Computed properties of Ta2Ti3Si (P63/mmc)

Ta2Ti3Si was derived from Ta2V3Si (P63/mmc) by replacing V by Ti.

Method
The geometry is from PBEsol (GPAW, 550 eV cutoff) under symmetry constraints. Values from the machine-learned potential PET-OMat-S follow a separate relaxation.

Computing times, on virtual CPUs of a shared server
Method | k-points | One run
PBEsol (GPAW) | 8×8×4 | 3.2 min on 6 CPUs
PET-OMat-S | n/a | under 1 s on 1 CPU
One run is the wall time to compute the 12-atom cell from scratch, at fixed geometry with those k-points, plus any analysis of its bands, orbitals and charges, which differs between methods.

A machine-learned potential finds that this structure, once disturbed, distorts and gains at least 55 meV per atom. The density of states is a broadened average over interpolated bands, and can be 20% or more from the value at the Fermi level itself.

Structure
data_Ta2Ti3Si
_symmetry_space_group_name_H-M 'P63/mmc'
_symmetry_Int_Tables_number 194
_cell_length_a 5.053
_cell_length_b 5.053
_cell_length_c 8.631
_cell_angle_alpha 90
_cell_angle_beta 90
_cell_angle_gamma 120
loop_
_atom_site_label
_atom_site_fract_x
_atom_site_fract_y
_atom_site_fract_z
Si1 0 0 0
Ti1 0.1718 0.3435 0.25
Ta1 0.6667 0.3333 0.0546

Stability
At 0 K, PET-OMat-S finds it unstable, with imaginary vibration at the zone centre (down to 117i cm⁻¹).

Properties
Property | Method and value
Formation energy (eV/atom) | PBEsol gives −0.183, PET-OMat-S gives −0.167
Volume per atom (Å³) | PBEsol gives 15.90, PET-OMat-S gives 16.84
Bulk modulus (GPa) | PET-OMat-S gives 142
Density of states within 0.4 eV of E_F (states/eV per atom) | PBEsol gives 1.22

It has no band gap in PBEsol, and the states at the Fermi level are mainly Ti d and Ta d.